Crystal record: Er2V9Co3 (Cmcm)

The starting structure is that of Lu2Rh3Al9 (Cmcm), with Lu replaced by Er, Al replaced by V, and Rh replaced by Co.

VASP relaxed the atoms and the lattice in PBE, with PBE PAW potentials (V_pv, Co, Er_3), a 520 eV cutoff, Gaussian smearing of 0.1 eV and 4×4×3 k-points along the computed cell's own vectors. The spins are collinear and spin–orbit coupling is left out, so no moment has an orbital part. An atom's moment is the part within a sphere round it, so the atoms' moments needn't add up to the cell's.

Computing times, on virtual CPUs of a shared server
Method | k-points | Work | Runs | Total CPU time
PBE (VASP) | 4×4×3 | 1 cell of 28 atoms, relaxed | 3 | 6.7 h
A total includes any relaxation, mostly from another method's geometry, and further runs for band edges, spin states, other properties or references, whose cells and meshes can differ.

The 4f electrons of Er are frozen in the core, as in Er³⁺, so no computed moment includes theirs. By Hund's rules the free ion has 9 μB, from spin and orbit together, and a crystal's field can lower that. The PBE formation energy is against the pure elements, each relaxed by the same method, and has no fitted corrections. In a test on known compounds, such values lay typically 0.05 eV per atom from measured enthalpies, and over 0.18 in one case of ten. It doesn't show whether the crystal is stable against other compounds.

Net spin moment of the 28-atom cell, without the 4f electrons of Er: PBE gives 0.00 μB
Formation energy: PBE gives 0.015 eV/atom
Volume: PBE gives 14.92 Å³ per atom

In PBE the state given has no atom with a moment of 0.1 μB or more, and no gap or one of under 0.1 eV. Its spins started with sizes of 2.5 μB on V and 2.5 μB on Co. The crystal was relaxed from a start with parallel spins. No antiparallel start was tried, and one might keep its moments. The relaxation kept the symmetry of the atoms and their starting spins. Any distortions of under 0.02 Å were then averaged out.

The crystal is orthorhombic, Cmcm (No. 63), with a = 12.456 Å, b = 7.589 Å, c = 8.835 Å. These and the sites are of the conventional cell, and the computed one has 28 atoms.

Element | Site | Position | Spin moment in PBE, without the 4f electrons of Er (μB)
V | 4c | 0, 0.1484, 1/4 | 0.00
V | 16h | 0.1751, 0.1676, 0.0926 | 0.00
V | 8f | 0, 0.6635, 0.0002 | 0.00
V | 8g | 0.1059, 0.4447, 1/4 | 0.00
Co | 8e | 0.3211, 0, 0 | 0.00
Co | 4a | 0, 0, 0 | 0.00
Er | 8g | 0.3568, 0.3285, 1/4 | 0.00